Computed properties of IrVO4 (P-421m)

IrVO4 was modelled from TiVO4 (P-421m; itself made from VO2 by substitution) by replacing Ti by Ir.

Method
Structure relaxed by PBE in the program VASP. Relaxed separately: the machine-learned potential SevenNet-l3i5.

Computing times, on virtual CPUs of a shared server
Method | k-points | One run
PBE (VASP) | 7×7×5 | 2.6 min on 1 CPU
r2SCAN (VASP) | 7×7×5 | 2.9 min on 2 CPUs
SevenNet-l3i5 | n/a | 1.1 s on 1 CPU
One run is the wall time to compute the 12-atom cell from scratch, at fixed geometry with those k-points, plus any analysis of its bands, orbitals and charges, which differs between methods.

Spin-orbit coupling is left out of the properties listed below, though the crystal holds Ir.

Structure
{"space_group": "P-421m (No. 113)", "abc_angstrom": [4.656, 4.656, 5.795], "angles": [90, 90, 90], "sites": [["O", "4e", 0.2903, 0.2097, 0.1054], ["O", "4e", 0.3107, 0.1893, 0.639], ["Ir", "2c", 0.5, 0, 0.3638], ["V", "2c", 0, 0.5, 0.1049]]}

Properties
Method | Band gap (eV) | Formation energy (eV/atom) | Volume per atom (Å³) | Bulk modulus (GPa)
PBE | 0.07 | −1.591 | 10.47 | n/a
SevenNet-l3i5 | n/a | n/a | 10.69 | 215

Stability
At 0 K, SevenNet-l3i5 finds no imaginary vibration in a supercell of 48 atoms.